Relaxed structures: BaSrTe2

In BaSrTe2, one Te atom in 14 (site 2 of 2) was replaced by As or Sb. All runs used one cell of 28 atoms, in which the atoms and the lattice relaxed.

BaSrTe2 (R3m), relaxed in HISS (our DFT code):
{"group": "R3m", "cell": {"a": 4.751, "c": 24.86}, "sites": [["Ba", "3a", 0, 0, 0], ["Sr", "3a", 0, 0, 0.8309], ["Te", "3a", 0, 0, 0.2438], ["Te", "3a", 0, 0, 0.42]]}

As substituting for Te (site 2 of 2) in BaSrTe2 (R3m), 1 in 14, spin-polarized, relaxed in r2SCAN (our DFT code):
{"group": "R3", "cell": {"a": 12.537, "c": 24.992}, "sites": [["As", "3a", 0, 0, 0.2439], ["Ba", "3a", 0, 0, 0.9998], ["Ba", "9b", 0.0484, 0.8103, 0.6669], ["Ba", "9b", 0.1473, 0.4348, 0.9991], ["Sr", "3a", 0, 0, 0.8303], ["Sr", "9b", 0.049, 0.8099, 0.4977], ["Sr", "9b", 0.1482, 0.4352, 0.8312], ["Te", "3a", 0, 0, 0.4219], ["Te", "9b", 0.0486, 0.809, 0.0862], ["Te", "9b", 0.0494, 0.8094, 0.9103], ["Te", "9b", 0.1407, 0.4275, 0.4205], ["Te", "9b", 0.1432, 0.4263, 0.2438]]}

As substituting for Te (site 2 of 2) in BaSrTe2 (R3m), 1 in 14, spin-polarized, relaxed in PBEsol (our DFT code):
{"group": "R3", "cell": {"a": 12.345, "c": 24.525}, "sites": [["As", "3a", 0, 0, 0.7554], ["Ba", "3a", 0, 0, 0.0001], ["Ba", "9b", 0.0456, 0.2312, 0.6682], ["Ba", "9b", 0.1434, 0.7146, 0.9996], ["Sr", "3a", 0, 0, 0.1699], ["Sr", "9b", 0.0462, 0.2301, 0.8347], ["Sr", "9b", 0.1432, 0.7156, 0.1691], ["Te", "3a", 0, 0, 0.5785], ["Te", "9b", 0.0458, 0.2396, 0.2464], ["Te", "9b", 0.0493, 0.2391, 0.4228], ["Te", "9b", 0.1425, 0.7158, 0.5808], ["Te", "9b", 0.1428, 0.715, 0.7562]]}

As substituting for Te (site 2 of 2) in BaSrTe2 (R3m), 1 in 14, spin-polarized, relaxed in HISS (our DFT code) (doubtful: the run may have ended in a false, metastable or unconverged electronic or spin state):
{"group": "R3", "cell": {"a": 12.59, "c": 24.642}, "sites": [["As", "3a", 0, 0, 0.2466], ["Ba", "3a", 0, 0, 0.0005], ["Ba", "9b", 0.0467, 0.8087, 0.6673], ["Ba", "9b", 0.1411, 0.426, 0.9978], ["Sr", "3a", 0, 0, 0.8303], ["Sr", "9b", 0.0476, 0.81, 0.4965], ["Sr", "9b", 0.1446, 0.4305, 0.8335], ["Te", "3a", 0, 0, 0.4149], ["Te", "9b", 0.0449, 0.8089, 0.9103], ["Te", "9b", 0.048, 0.8115, 0.088], ["Te", "9b", 0.1406, 0.4278, 0.4203], ["Te", "9b", 0.1445, 0.4316, 0.2432]]}

As substituting for Te (site 2 of 2) in BaSrTe2 (R3m), 1 in 14, spin-polarized, relaxed in HSE06 (VASP):
{"group": "R3", "cell": {"a": 12.507, "c": 24.903}, "sites": [["As", "3a", 0, 0, 0.7558], ["Ba", "3a", 0, 0, 0.0001], ["Ba", "9b", 0.0461, 0.233, 0.6674], ["Ba", "9b", 0.1435, 0.715, 0.9997], ["Sr", "3a", 0, 0, 0.1696], ["Sr", "9b", 0.0465, 0.2326, 0.8354], ["Sr", "9b", 0.1432, 0.7155, 0.169], ["Te", "3a", 0, 0, 0.5788], ["Te", "9b", 0.0467, 0.239, 0.2465], ["Te", "9b", 0.05, 0.2401, 0.4227], ["Te", "9b", 0.1426, 0.7152, 0.5806], ["Te", "9b", 0.1427, 0.7158, 0.7561]]}

Sb substituting for Te (site 2 of 2) in BaSrTe2 (R3m), 1 in 14, spin-polarized, relaxed in r2SCAN (our DFT code):
{"group": "R3", "cell": {"a": 12.585, "c": 25.084}, "sites": [["Ba", "3a", 0, 0, 0], ["Ba", "9b", 0.0479, 0.8096, 0.6662], ["Ba", "9b", 0.1434, 0.4297, 0.0012], ["Sb", "3a", 0, 0, 0.2437], ["Sr", "3a", 0, 0, 0.831], ["Sr", "9b", 0.0478, 0.8092, 0.4977], ["Sr", "9b", 0.1421, 0.428, 0.8295], ["Te", "3a", 0, 0, 0.4222], ["Te", "9b", 0.0471, 0.8084, 0.0864], ["Te", "9b", 0.0492, 0.81, 0.9103], ["Te", "9b", 0.1426, 0.4271, 0.2437], ["Te", "9b", 0.1441, 0.4294, 0.4202]]}

Sb substituting for Te (site 2 of 2) in BaSrTe2 (R3m), 1 in 14, spin-polarized, relaxed in PBEsol (our DFT code):
{"group": "R3", "cell": {"a": 12.383, "c": 24.657}, "sites": [["Ba", "3a", 0, 0, 0.0001], ["Ba", "9b", 0.0477, 0.8095, 0.6663], ["Ba", "9b", 0.1432, 0.4296, 0.0008], ["Sb", "3a", 0, 0, 0.2441], ["Sr", "3a", 0, 0, 0.8309], ["Sr", "9b", 0.0477, 0.8092, 0.4976], ["Sr", "9b", 0.1423, 0.4282, 0.8299], ["Te", "3a", 0, 0, 0.4215], ["Te", "9b", 0.0472, 0.8086, 0.0863], ["Te", "9b", 0.0487, 0.8099, 0.9106], ["Te", "9b", 0.1429, 0.4279, 0.2439], ["Te", "9b", 0.1438, 0.4294, 0.4199]]}
